Tetragonal SrPt2As from first principles

SrPt2As was modelled from BaPt2As (I-42d) by replacing Ba by Sr.

We optimised the atoms and lattice with plane-wave r2SCAN in our DFT code, keeping the symmetry. We then ran the hybrid HSEsol+SOC (our DFT code) on the result. For comparison we relaxed it with the hybrid HSE06 (our DFT code) and PBEsol (our DFT code).

Computing times, on virtual CPUs of a shared Intel Xeon server
Method | k-points | One run
r2SCAN (our DFT code) | 7×7×7 | 3.3 min on 1 CPU
r2SCAN (VASP) | 7×7×7 | not given
PBEsol (our DFT code) | 7×7×7 | 94 s on 1 CPU
r2SCAN+SOC (our DFT code) | 7×7×7 | 3.9 min on 4 CPUs
HSEsol+SOC (our DFT code) | 6×6×6 | 8.9 min on 16 CPUs
HSE06 (our DFT code) | 6×6×6 | 2 min on 8 CPUs
One run is the wall time to compute the 8-atom cell from scratch, at fixed geometry with those k-points, plus any analysis of its bands, orbitals and charges, which differs between methods.

A machine-learned potential finds that this structure, once disturbed, distorts and gains at least 117 meV per atom. HSE06 tends to make a metal's bands too wide and its moments too large, so a GGA is often nearer to measurement. HSEsol+SOC tends to make a metal's bands too wide and its moments too large, so a GGA is often nearer to measurement. HSEsol is HSE06's screened hybrid on PBEsol in place of PBE. The density of states is a broadened average over interpolated bands, and can be 20% or more from the value at the Fermi level itself.

Formation energy (eV/atom): r2SCAN gives −0.793, HSE06 gives −0.839, PBEsol gives −0.607
Volume per atom (Å³): r2SCAN gives 26.40, HSE06 gives 26.50, PBEsol gives 25.99
Density of states at E_F (states/eV per atom): r2SCAN gives 0.27, HSE06 gives 0.19, PBEsol gives 0.34, HSEsol+SOC gives 0.21

It has no band gap in r2SCAN. It has none in HSEsol+SOC or HSE06 either.

At 0 K, the machine-learned potential PET-OMat-S finds a vibration that is very soft or unstable.

data_SrPt2As
_symmetry_space_group_name_H-M 'I-42d'
_symmetry_Int_Tables_number 122
_cell_length_a 5.108
_cell_length_b 5.108
_cell_length_c 16.185
_cell_angle_alpha 90
_cell_angle_beta 90
_cell_angle_gamma 90
loop_
_atom_site_label
_atom_site_fract_x
_atom_site_fract_y
_atom_site_fract_z
As1 0 0 0.5
Sr1 0 0 0
Pt1 0.4642 0.25 0.125